Relaxed structures: CoCuAl

Films of CoCuAl with (110) faces were cut to different thicknesses. Each has the bulk's composition, and bare surfaces. The in-plane lattice was held at the bulk's, and all atoms relaxed.

CoCuAl (F-43m), spin-polarized, relaxed in PBE (GPAW):
{"group": "F-43m", "cell": {"a": 5.554}, "sites": [["Al", "4d", 0.25, 0.25, 0.75], ["Co", "4c", 0.25, 0.25, 0.25], ["Cu", "4b", 0, 0, 0.5]]}

The (110) surface of CoCuAl (F-43m), 3.9 Å film, spin-polarized, relaxed in PBE (GPAW):
6
Lattice="5.5544 0 0 0 3.9275 0 0 0 14.9647" pbc="T T F"
Cu 0.125 1.964 6.129
Al 4.169 0 6.61
Co 1.26 0 7.03
Co 4.037 1.964 7.935
Al 1.392 1.964 8.355
Cu 2.903 0 8.835

The (110) surface of CoCuAl (F-43m), 5.9 Å film, spin-polarized, relaxed in PBE (GPAW) (doubtful):
9
Lattice="5.5544 0 0 0 3.9275 0 0 0 16.9294" pbc="T T F"
Cu 0.066 1.964 6.154
Co 1.35 0 6.55
Al 4.507 0 7.007
Cu 2.59 0 8.465
Al 1.02 1.964 8.465
Co 3.985 1.964 8.465
Al 4.507 0 9.923
Co 1.35 0 10.38
Cu 0.066 1.964 10.776

The (110) surface of CoCuAl (F-43m), 7.9 Å film, spin-polarized, relaxed in PBE (GPAW) (doubtful: the cells may differ in a second way, such as a distortion that only some of them made, so their differences needn't come from the stated change):
12
Lattice="5.5544 0 0 0 3.9275 0 0 0 18.8941" pbc="T T F"
Co 0.979 0 6.375
Cu 4.902 1.964 6.664
Cu 2.873 0 7.869
Al 1.474 1.964 8.067
Al 5.163 0 8.204
Co 4.049 1.964 9.044
Co 1.272 0 9.85
Al 2.386 1.964 10.69
Al 4.251 0 10.827
Cu 0.096 1.964 11.025
Cu 2.124 0 12.23
Co 3.756 1.964 12.519

The (110) surface of CoCuAl (F-43m), 9.8 Å film, spin-polarized, relaxed in PBE (GPAW) (doubtful: the cells may differ in a second way, such as a distortion that only some of them made, so their differences needn't come from the stated change):
15
Lattice="5.5544 0 0 0 3.9275 0 0 0 20.8588" pbc="T T F"
Co 0.417 0 6.283
Al 1.821 1.964 6.831
Cu 4.737 1.964 7.37
Cu 3.245 0 7.757
Al 0.607 0 8.502
Co 2.731 1.964 9.244
Co 1.825 0 10.429
Al 4.145 0 10.429
Cu 0.243 1.964 10.429
Co 2.731 1.964 11.615
Al 0.607 0 12.357
Cu 3.245 0 13.102
Cu 4.737 1.964 13.489
Al 1.821 1.964 14.027
Co 0.417 0 14.576
